Relaxed structures: HfNbS2Te2

Sheets with different numbers of (001) layers were taken from layered HfNbS2Te2, stacked as in the bulk. Indices refer to the conventional cell of the ordered crystal (P2/m). Each sheet stands free in vacuum, and its atoms and in-plane lattice relaxed.

HfNbS2Te2 (P2/m), relaxed in rVV10:
{"group": "P2/m", "cell": {"a": 6.381, "b": 3.618, "c": 6.597, "beta": 95.91}, "sites": [["Hf", "1a", 0, 0, 0], ["Nb", "1e", 0.5, 0.5, 0], ["S", "2n", 0.1961, 0.5, 0.2169], ["Te", "2m", 0.3065, 0, 0.7018]]}

A sheet of HfNbS2Te2 (P2/m), 1 layer, relaxed in r2SCAN+D3(BJ):
6
Lattice="3.5862 0 0 0 6.3441 0 0 0 16.9134" pbc="T T F"
Te 0 2.146 6.542
S 1.793 5.242 7.059
Hf 0 0 8.457
Nb 1.793 3.172 8.457
S 1.793 1.102 9.854
Te 0 4.198 10.372

A sheet of HfNbS2Te2 (P2/m), 1 layer, relaxed in rVV10:
6
Lattice="3.5956 0 0 0 6.4143 0 0 0 16.9134" pbc="T T F"
Te 0 2.167 6.496
S 1.798 5.296 7.036
Hf 0 0 8.457
Nb 1.798 3.207 8.457
S 1.798 1.118 9.877
Te 0 4.247 10.417

A sheet of HfNbS2Te2 (P2/m), 2 layers, relaxed in r2SCAN+D3(BJ):
12
Lattice="3.586 0 0 0 6.3237 0 0 0 23.4724" pbc="T T F"
Te 0 2.128 6.564
S 1.793 5.204 7.069
Nb 1.793 3.136 8.496
Hf 0 6.297 8.458
S 1.793 1.071 9.872
Te 0 4.171 10.394
Te 0 1.484 13.079
S 1.793 4.584 13.601
Nb 1.793 2.519 14.976
Hf 0 5.681 15.015
S 1.793 0.452 16.403
Te 0 3.527 16.909

A sheet of HfNbS2Te2 (P2/m), 2 layers, relaxed in rVV10:
12
Lattice="3.6052 0 0 0 6.394 0 0 0 23.4724" pbc="T T F"
Te 0 2.134 6.501
S 1.803 5.238 7.025
Hf 0 6.349 8.43
Nb 1.803 3.151 8.482
S 1.803 1.065 9.873
Te 0 4.205 10.42
Te 0 1.513 13.053
S 1.803 4.653 13.599
Nb 1.803 2.567 14.991
Hf 0 5.763 15.043
S 1.803 0.48 16.447
Te 0 3.584 16.972
